Relaxed structures: Nb3TeCl7

Sheets with different numbers of (0001) layers were taken from layered Nb3TeCl7, stacked as in the bulk. Each sheet stands free in vacuum, and its atoms and in-plane lattice relaxed.

Nb3TeCl7 (P-3m1), relaxed in r2SCAN+D3(BJ):
{"group": "P-3m1", "cell": {"a": 6.893, "c": 12.657}, "sites": [["Cl", "2d", "1/3", "2/3", 0.8682], ["Cl", "6i", 0.1657, 0.3313, 0.6592], ["Cl", "6i", 0.1678, 0.3355, 0.1157], ["Nb", "6i", 0.0541, 0.527, 0.2399], ["Te", "2d", "1/3", "2/3", 0.4084]]}

Nb3TeCl7 (P-3m1), relaxed in rVV10:
{"group": "P-3m1", "cell": {"a": 6.967, "c": 12.585}, "sites": [["Cl", "2d", "1/3", "2/3", 0.8705], ["Cl", "6i", 0.1652, 0.3305, 0.657], ["Cl", "6i", 0.1672, 0.3344, 0.1137], ["Nb", "6i", 0.0535, 0.5268, 0.24], ["Te", "2d", "1/3", "2/3", 0.4123]]}

Nb3TeCl7 (P-3m1), relaxed in r2SCAN+rVV10:
{"group": "P-3m1", "cell": {"a": 6.892, "c": 12.646}, "sites": [["Cl", "2d", "1/3", "2/3", 0.8684], ["Cl", "6i", 0.1655, 0.3311, 0.6592], ["Cl", "6i", 0.1677, 0.3354, 0.1154], ["Nb", "6i", 0.054, 0.527, 0.2399], ["Te", "2d", "1/3", "2/3", 0.4087]]}

A sheet of Nb3TeCl7 (P-3m1), 1 layer, relaxed in r2SCAN+D3(BJ):
11
Lattice="6.9001 0 0 -3.4501 5.9757 0 0 0 16.7571" pbc="T T F"
Cl 0 2.008 6.515
Cl -1.711 4.972 6.515
Cl 1.711 4.972 6.515
Cl 3.45 1.992 6.72
Nb -1.446 3.149 8.092
Nb 1.446 3.149 8.092
Nb 0 5.654 8.092
Cl 1.723 0.995 9.372
Cl 5.177 0.995 9.372
Cl 3.45 3.986 9.372
Te 0 3.984 10.225

A sheet of Nb3TeCl7 (P-3m1), 1 layer, relaxed in rVV10:
11
Lattice="6.9678 0 0 -3.4839 6.0343 0 0 0 16.7571" pbc="T T F"
Cl 0 2.02 6.496
Cl -1.734 5.024 6.496
Cl 1.734 5.024 6.496
Cl 3.484 2.011 6.696
Nb -1.464 3.178 8.091
Nb 1.464 3.178 8.091
Nb 0 5.713 8.091
Cl 1.738 1.003 9.389
Cl 5.23 1.003 9.389
Cl 3.484 4.028 9.389
Te 0 4.023 10.257

A sheet of Nb3TeCl7 (P-3m1), 1 layer, relaxed in r2SCAN+rVV10:
11
Lattice="6.8952 0 0 -3.4476 5.9714 0 0 0 16.7571" pbc="T T F"
Cl 0 2.004 6.516
Cl -1.712 4.969 6.516
Cl 1.712 4.969 6.516
Cl 3.448 1.99 6.721
Nb -1.445 3.146 8.092
Nb 1.445 3.146 8.092
Nb 0 5.65 8.092
Cl 1.72 0.993 9.371
Cl 5.175 0.993 9.371
Cl 3.448 3.985 9.371
Te 0 3.981 10.225

A sheet of Nb3TeCl7 (P-3m1), 2 layers, relaxed in r2SCAN+D3(BJ):
22
Lattice="6.8938 0 0 -3.4469 5.9702 0 0 0 22.7169" pbc="T T F"
Cl 0 2.005 6.486
Cl -1.711 4.968 6.486
Cl 1.711 4.968 6.486
Cl 3.447 1.99 6.695
Nb -1.444 3.147 8.065
Nb 1.444 3.147 8.065
Nb 0 5.647 8.065
Cl 1.713 0.989 9.342
Cl 5.181 0.989 9.342
Cl 3.447 3.992 9.342
Te 0 3.98 10.198
Te 3.447 1.99 12.519
Cl 0 1.978 13.375
Cl -1.734 4.981 13.375
Cl 1.734 4.981 13.375
Nb 3.447 0.323 14.652
Nb 2.003 2.824 14.652
Nb 4.891 2.824 14.652
Cl 0 3.98 16.022
Cl 1.736 1.003 16.231
Cl 5.157 1.003 16.231
Cl 3.447 3.965 16.231

A sheet of Nb3TeCl7 (P-3m1), 2 layers, relaxed in rVV10:
22
Lattice="6.965 0 0 -3.4825 6.0318 0 0 0 22.7169" pbc="T T F"
Cl 0 2.019 6.486
Cl -1.734 5.023 6.486
Cl 1.734 5.023 6.486
Cl 3.482 2.011 6.69
Nb -1.462 3.177 8.081
Nb 1.462 3.177 8.081
Nb 0 5.709 8.081
Cl 1.726 0.997 9.378
Cl 5.238 0.997 9.378
Cl 3.482 4.038 9.378
Te 0 4.021 10.25
Te 3.482 2.011 12.467
Cl 0 1.994 13.339
Cl -1.756 5.035 13.339
Cl 1.756 5.035 13.339
Nb 3.482 0.323 14.636
Nb 2.021 2.854 14.636
Nb 4.944 2.854 14.636
Cl 0 4.021 16.026
Cl 1.748 1.009 16.231
Cl 5.217 1.009 16.231
Cl 3.482 4.013 16.231

A sheet of Nb3TeCl7 (P-3m1), 2 layers, relaxed in r2SCAN+rVV10:
22
Lattice="6.8911 0 0 -3.4455 5.9678 0 0 0 22.7169" pbc="T T F"
Cl 0 2.002 6.482
Cl -1.711 4.967 6.482
Cl 1.711 4.967 6.482
Cl 3.446 1.989 6.692
Nb -1.443 3.145 8.06
Nb 1.443 3.145 8.06
Nb 0 5.645 8.06
Cl 1.711 0.988 9.337
Cl 5.18 0.988 9.337
Cl 3.446 3.992 9.337
Te 0 3.979 10.195
Te 3.446 1.989 12.521
Cl 0 1.976 13.38
Cl -1.734 4.98 13.38
Cl 1.734 4.98 13.38
Nb 3.446 0.322 14.657
Nb 2.002 2.823 14.657
Nb 4.889 2.823 14.657
Cl 0 3.979 16.025
Cl 1.734 1.001 16.235
Cl 5.157 1.001 16.235
Cl 3.446 3.965 16.235
